Relaxed structures: IrO2

Films of IrO2 with (101) faces were cut to different thicknesses. Each has the bulk's composition, and bare surfaces. The in-plane lattice was held at the bulk's, and all atoms relaxed.

IrO2 (P42/mnm), relaxed in r2SCAN+D3(BJ):
{"group": "P4_2/mnm", "cell": {"a": 4.476, "c": 3.158}, "sites": [["Ir", "2a", 0, 0, 0], ["O", "4f", 0.1913, 0.8087, 0.5]]}

The (101) surface of IrO2 (P42/mnm), 5.2 Å film, relaxed in r2SCAN:
12
Lattice="4.4872 0 0 0 5.4894 0 0 0 17.1693" pbc="T T F"
O 1.369 2.508 6.547
O 0.875 5.253 6.547
Ir 2.117 0.974 7.33
Ir 0.126 3.718 7.33
O 3.632 2.073 8.032
O 3.099 4.817 8.032
O 1.388 0.69 9.138
O 0.856 3.435 9.138
Ir 4.361 1.789 9.839
Ir 2.37 4.534 9.839
O 3.612 0.255 10.622
O 3.118 2.999 10.622

The (101) surface of IrO2 (P42/mnm), 5.2 Å film, relaxed in PBEsol:
12
Lattice="4.4715 0 0 0 5.4719 0 0 0 17.1693" pbc="T T F"
O 1.355 2.495 6.547
O 0.88 5.231 6.547
Ir 2.11 0.967 7.329
Ir 0.126 3.703 7.329
O 3.621 2.059 8.011
O 3.086 4.795 8.011
O 1.385 0.695 9.159
O 0.851 3.431 9.159
Ir 4.346 1.787 9.84
Ir 2.361 4.523 9.84
O 3.591 0.26 10.622
O 3.116 2.995 10.622

The (101) surface of IrO2 (P42/mnm), 5.2 Å film, relaxed in r2SCAN+D3(BJ):
12
Lattice="4.4763 0 0 0 5.4781 0 0 0 17.1693" pbc="T T F"
O 1.369 2.505 6.542
O 0.869 5.244 6.542
Ir 2.113 0.971 7.328
Ir 0.125 3.71 7.328
O 3.625 2.066 8.033
O 3.089 4.805 8.033
O 1.387 0.692 9.136
O 0.851 3.431 9.136
Ir 4.351 1.787 9.841
Ir 2.363 4.526 9.841
O 3.607 0.252 10.627
O 3.107 2.991 10.627

The (101) surface of IrO2 (P42/mnm), 7.7 Å film, relaxed in r2SCAN:
18
Lattice="4.4872 0 0 0 5.4894 0 0 0 19.7466" pbc="T T F"
O 1.359 2.514 6.557
O 0.885 5.259 6.557
Ir 2.14 0.986 7.316
Ir 0.104 3.731 7.316
O 3.617 2.089 8.066
O 3.114 4.834 8.066
O 1.415 0.724 9.114
O 0.828 3.469 9.114
Ir 0 1.842 9.873
Ir 2.244 4.587 9.873
O 3.659 0.215 10.632
O 3.072 2.96 10.632
O 0.87 1.595 11.681
O 1.374 4.339 11.681
Ir 2.347 2.698 12.431
Ir 4.384 5.443 12.431
O 3.129 1.17 13.19
O 3.602 3.914 13.19

The (101) surface of IrO2 (P42/mnm), 7.7 Å film, relaxed in PBEsol:
18
Lattice="4.4715 0 0 0 5.4719 0 0 0 19.7466" pbc="T T F"
O 1.353 2.51 6.566
O 0.883 5.246 6.566
Ir 2.133 0.981 7.314
Ir 0.103 3.717 7.314
O 3.619 2.075 8.06
O 3.089 4.811 8.06
O 1.454 0.76 9.148
O 0.782 3.496 9.148
Ir 0 1.836 9.873
Ir 2.236 4.572 9.873
O 3.69 0.176 10.598
O 3.017 2.912 10.598
O 0.853 1.597 11.687
O 1.383 4.333 11.687
Ir 2.339 2.691 12.433
Ir 4.369 5.427 12.433
O 3.119 1.162 13.18
O 3.588 3.898 13.18

The (101) surface of IrO2 (P42/mnm), 7.7 Å film, relaxed in r2SCAN+D3(BJ):
18
Lattice="4.4763 0 0 0 5.4781 0 0 0 19.7466" pbc="T T F"
O 1.359 2.513 6.554
O 0.879 5.252 6.554
Ir 2.136 0.985 7.315
Ir 0.102 3.724 7.315
O 3.61 2.085 8.067
O 3.104 4.824 8.067
O 1.416 0.727 9.115
O 0.822 3.466 9.115
Ir 0 1.838 9.873
Ir 2.238 4.577 9.873
O 3.654 0.21 10.632
O 3.06 2.949 10.632
O 0.866 1.592 11.679
O 1.372 4.331 11.679
Ir 2.34 2.692 12.431
Ir 4.374 5.431 12.431
O 3.117 1.164 13.193
O 3.597 3.903 13.193

The (101) surface of IrO2 (P42/mnm), 10.3 Å film, relaxed in r2SCAN:
24
Lattice="4.4872 0 0 0 5.4894 0 0 0 22.3239" pbc="T T F"
O 1.355 2.51 6.55
O 0.888 5.254 6.55
Ir 2.137 0.984 7.311
Ir 0.106 3.729 7.311
O 3.607 2.092 8.066
O 3.123 4.836 8.066
O 1.398 0.713 9.108
O 0.846 3.458 9.108
Ir 4.463 1.843 9.86
Ir 2.268 4.588 9.86
O 3.641 0.223 10.668
O 3.09 2.967 10.668
O 0.846 1.638 11.656
O 1.397 4.382 11.656
Ir 0.024 0.017 12.464
Ir 2.219 2.762 12.464
O 3.089 1.147 13.216
O 3.642 3.892 13.216
O 1.364 2.513 14.258
O 0.88 5.258 14.258
Ir 2.35 0.876 15.012
Ir 4.381 3.621 15.012
O 3.599 2.095 15.774
O 3.132 4.84 15.774

The (101) surface of IrO2 (P42/mnm), 10.3 Å film, relaxed in PBEsol:
24
Lattice="4.4715 0 0 0 5.4719 0 0 0 22.3239" pbc="T T F"
O 1.345 2.504 6.56
O 0.891 5.24 6.56
Ir 2.13 0.985 7.317
Ir 0.106 3.721 7.317
O 3.599 2.086 8.071
O 3.109 4.821 8.071
O 1.39 0.708 9.122
O 0.846 3.444 9.122
Ir 4.451 1.835 9.863
Ir 2.256 4.571 9.863
O 3.629 0.222 10.668
O 3.078 2.958 10.668
O 0.842 1.633 11.656
O 1.393 4.369 11.656
Ir 0.021 0.019 12.461
Ir 2.215 2.755 12.461
O 3.082 1.146 13.202
O 3.625 3.882 13.202
O 1.363 2.505 14.253
O 0.873 5.241 14.253
Ir 2.342 0.869 15.007
Ir 4.365 3.605 15.007
O 3.581 2.086 15.764
O 3.126 4.822 15.764

The (101) surface of IrO2 (P42/mnm), 10.3 Å film, relaxed in r2SCAN+D3(BJ):
24
Lattice="4.4763 0 0 0 5.4781 0 0 0 22.3239" pbc="T T F"
O 1.355 2.509 6.549
O 0.883 5.249 6.549
Ir 2.133 0.985 7.313
Ir 0.105 3.724 7.313
O 3.6 2.089 8.069
O 3.115 4.828 8.069
O 1.396 0.714 9.109
O 0.842 3.453 9.109
Ir 4.452 1.84 9.861
Ir 2.262 4.58 9.861
O 3.633 0.222 10.669
O 3.082 2.961 10.669
O 0.843 1.634 11.655
O 1.395 4.373 11.655
Ir 0.024 0.016 12.463
Ir 2.214 2.755 12.463
O 3.08 1.142 13.215
O 3.634 3.881 13.215
O 1.361 2.506 14.255
O 0.877 5.245 14.255
Ir 2.343 0.871 15.011
Ir 4.372 3.61 15.011
O 3.594 2.086 15.774
O 3.121 4.825 15.774

The (101) surface of IrO2 (P42/mnm), 12.9 Å film, relaxed in r2SCAN:
30
Lattice="4.4872 0 0 0 5.4894 0 0 0 24.9012" pbc="T T F"
O 1.355 2.508 6.547
O 0.889 5.253 6.547
Ir 2.138 0.983 7.308
Ir 0.106 3.728 7.308
O 3.606 2.091 8.063
O 3.125 4.836 8.063
O 1.399 0.712 9.106
O 0.845 3.456 9.106
Ir 4.465 1.843 9.857
Ir 2.266 4.587 9.857
O 3.635 0.225 10.667
O 3.096 2.969 10.667
O 0.85 1.637 11.656
O 1.393 4.382 11.656
Ir 0 0.018 12.451
Ir 2.244 2.763 12.451
O 3.094 1.144 13.245
O 3.637 3.889 13.245
O 1.391 2.557 14.234
O 0.852 5.301 14.234
Ir 2.221 0.939 15.044
Ir 0.022 3.683 15.044
O 3.642 2.069 15.796
O 3.089 4.814 15.796
O 1.362 0.69 16.839
O 0.881 3.435 16.839
Ir 4.381 1.798 17.593
Ir 2.349 4.543 17.593
O 3.598 0.273 18.354
O 3.132 3.018 18.354

The (101) surface of IrO2 (P42/mnm), 12.9 Å film, relaxed in PBEsol:
30
Lattice="4.4715 0 0 0 5.4719 0 0 0 24.9012" pbc="T T F"
O 1.344 2.504 6.56
O 0.892 5.24 6.56
Ir 2.13 0.986 7.317
Ir 0.106 3.722 7.317
O 3.596 2.087 8.071
O 3.111 4.823 8.071
O 1.391 0.709 9.125
O 0.845 3.445 9.125
Ir 4.452 1.836 9.863
Ir 2.255 4.572 9.863
O 3.62 0.227 10.673
O 3.087 2.963 10.673
O 0.844 1.634 11.659
O 1.392 4.37 11.659
Ir 0 0.018 12.451
Ir 2.236 2.754 12.451
O 3.079 1.138 13.242
O 3.628 3.874 13.242
O 1.385 2.546 14.228
O 0.851 5.281 14.228
Ir 2.216 0.936 15.038
Ir 0.019 3.672 15.038
O 3.626 2.063 15.776
O 3.081 4.799 15.776
O 1.361 0.685 16.83
O 0.875 3.421 16.83
Ir 4.366 1.787 17.584
Ir 2.342 4.523 17.584
O 3.579 0.269 18.341
O 3.128 3.005 18.341

The (101) surface of IrO2 (P42/mnm), 12.9 Å film, relaxed in r2SCAN+D3(BJ):
30
Lattice="4.4763 0 0 0 5.4781 0 0 0 24.9012" pbc="T T F"
O 1.355 2.509 6.548
O 0.884 5.248 6.548
Ir 2.134 0.985 7.311
Ir 0.104 3.724 7.311
O 3.598 2.09 8.067
O 3.116 4.829 8.067
O 1.396 0.714 9.108
O 0.842 3.453 9.108
Ir 4.454 1.841 9.86
Ir 2.26 4.58 9.86
O 3.626 0.225 10.67
O 3.088 2.965 10.67
O 0.848 1.635 11.656
O 1.391 4.374 11.656
Ir 0 0.018 12.451
Ir 2.238 2.757 12.451
O 3.086 1.141 13.245
O 3.629 3.88 13.245
O 1.388 2.55 14.232
O 0.85 5.289 14.232
Ir 2.216 0.934 15.041
Ir 0.022 3.674 15.041
O 3.635 2.061 15.793
O 3.08 4.8 15.793
O 1.36 0.685 16.834
O 0.878 3.424 16.834
Ir 4.372 1.791 17.59
Ir 2.342 4.53 17.59
O 3.593 0.267 18.353
O 3.122 3.006 18.353
